Relaxed structures: HfGaAl

Films of HfGaAl with (001) faces were cut to different thicknesses. Each has the bulk's composition, and bare surfaces. The in-plane lattice was held at the bulk's, and all atoms relaxed.

HfGaAl (P4/nmm), relaxed in r2SCAN+D3(BJ)-ATM:
{"group": "P4/nmm", "origin": 2, "cell": {"a": 3.85, "c": 6.938}, "sites": [["Al", "2a", 0.25, 0.75, 0], ["Ga", "2c", 0.25, 0.25, 0.2698], ["Hf", "2c", 0.25, 0.25, 0.6593]]}

The (001) surface of HfGaAl (P4/nmm), 7.0 Å film, relaxed in r2SCAN:
6
Lattice="3.8632 0 0 0 3.8632 0 0 0 17.7249" pbc="T T F"
Ga 1.932 0 6.627
Hf 0 1.932 6.602
Al 0 0 8.862
Al 1.932 1.932 8.862
Hf 1.932 0 11.123
Ga 0 1.932 11.098

The (001) surface of HfGaAl (P4/nmm), 7.0 Å film, relaxed in PBEsol:
6
Lattice="3.8459 0 0 0 3.8459 0 0 0 17.7249" pbc="T T F"
Ga 1.923 0 6.624
Hf 0 1.923 6.607
Al 0 0 8.862
Al 1.923 1.923 8.862
Hf 1.923 0 11.118
Ga 0 1.923 11.101

The (001) surface of HfGaAl (P4/nmm), 7.0 Å film, relaxed in r2SCAN+D3(BJ)-ATM:
6
Lattice="3.8499 0 0 0 3.8499 0 0 0 17.7249" pbc="T T F"
Ga 1.925 0 6.638
Hf 0 1.925 6.604
Al 0 0 8.862
Al 1.925 1.925 8.862
Hf 1.925 0 11.121
Ga 0 1.925 11.087

The (001) surface of HfGaAl (P4/nmm), 14.0 Å film, relaxed in r2SCAN:
12
Lattice="3.8632 0 0 0 3.8632 0 0 0 24.7061" pbc="T T F"
Ga 1.932 0 6.396
Hf 0 1.932 6.63
Al 0 0 8.823
Al 1.932 1.932 8.823
Ga 0 1.932 10.715
Hf 1.932 0 11.253
Hf 0 1.932 13.453
Ga 1.932 0 13.991
Al 0 0 15.883
Al 1.932 1.932 15.883
Hf 1.932 0 18.076
Ga 0 1.932 18.31

The (001) surface of HfGaAl (P4/nmm), 14.0 Å film, relaxed in PBEsol:
12
Lattice="3.8459 0 0 0 3.8459 0 0 0 24.7061" pbc="T T F"
Ga 1.923 0 6.371
Hf 0 1.923 6.644
Al 0 0 8.827
Al 1.923 1.923 8.827
Ga 0 1.923 10.732
Hf 1.923 0 11.256
Hf 0 1.923 13.45
Ga 1.923 0 13.975
Al 0 0 15.879
Al 1.923 1.923 15.879
Hf 1.923 0 18.062
Ga 0 1.923 18.335

The (001) surface of HfGaAl (P4/nmm), 14.0 Å film, relaxed in r2SCAN+D3(BJ)-ATM:
12
Lattice="3.8499 0 0 0 3.8499 0 0 0 24.7061" pbc="T T F"
Ga 1.925 0 6.417
Hf 0 1.925 6.644
Al 0 0 8.835
Al 1.925 1.925 8.835
Ga 0 1.925 10.719
Hf 1.925 0 11.257
Hf 0 1.925 13.449
Ga 1.925 0 13.987
Al 0 0 15.871
Al 1.925 1.925 15.871
Hf 1.925 0 18.062
Ga 0 1.925 18.289

The (001) surface of HfGaAl (P4/nmm), 20.9 Å film, relaxed in r2SCAN:
18
Lattice="3.8632 0 0 0 3.8632 0 0 0 31.6872" pbc="T T F"
Ga 1.932 0 6.39
Hf 0 1.932 6.639
Al 0 0 8.832
Al 1.932 1.932 8.832
Ga 0 1.932 10.727
Hf 1.932 0 11.258
Hf 0 1.932 13.471
Ga 1.932 0 13.968
Al 0 0 15.844
Al 1.932 1.932 15.844
Ga 0 1.932 17.719
Hf 1.932 0 18.217
Hf 0 1.932 20.43
Ga 1.932 0 20.96
Al 0 0 22.855
Al 1.932 1.932 22.855
Hf 1.932 0 25.048
Ga 0 1.932 25.297

The (001) surface of HfGaAl (P4/nmm), 20.9 Å film, relaxed in PBEsol:
18
Lattice="3.8459 0 0 0 3.8459 0 0 0 31.6872" pbc="T T F"
Ga 1.923 0 6.381
Hf 0 1.923 6.661
Al 0 0 8.843
Al 1.923 1.923 8.843
Ga 0 1.923 10.751
Hf 1.923 0 11.267
Hf 0 1.923 13.476
Ga 1.923 0 13.955
Al 0 0 15.844
Al 1.923 1.923 15.844
Ga 0 1.923 17.732
Hf 1.923 0 18.211
Hf 0 1.923 20.42
Ga 1.923 0 20.936
Al 0 0 22.845
Al 1.923 1.923 22.845
Hf 1.923 0 25.026
Ga 0 1.923 25.306

The (001) surface of HfGaAl (P4/nmm), 20.9 Å film, relaxed in r2SCAN+D3(BJ)-ATM:
18
Lattice="3.8499 0 0 0 3.8499 0 0 0 31.6872" pbc="T T F"
Ga 1.925 0 6.424
Hf 0 1.925 6.665
Al 0 0 8.856
Al 1.925 1.925 8.856
Ga 0 1.925 10.742
Hf 1.925 0 11.275
Hf 0 1.925 13.477
Ga 1.925 0 13.978
Al 0 0 15.844
Al 1.925 1.925 15.844
Ga 0 1.925 17.709
Hf 1.925 0 18.21
Hf 0 1.925 20.412
Ga 1.925 0 20.945
Al 0 0 22.831
Al 1.925 1.925 22.831
Hf 1.925 0 25.022
Ga 0 1.925 25.264
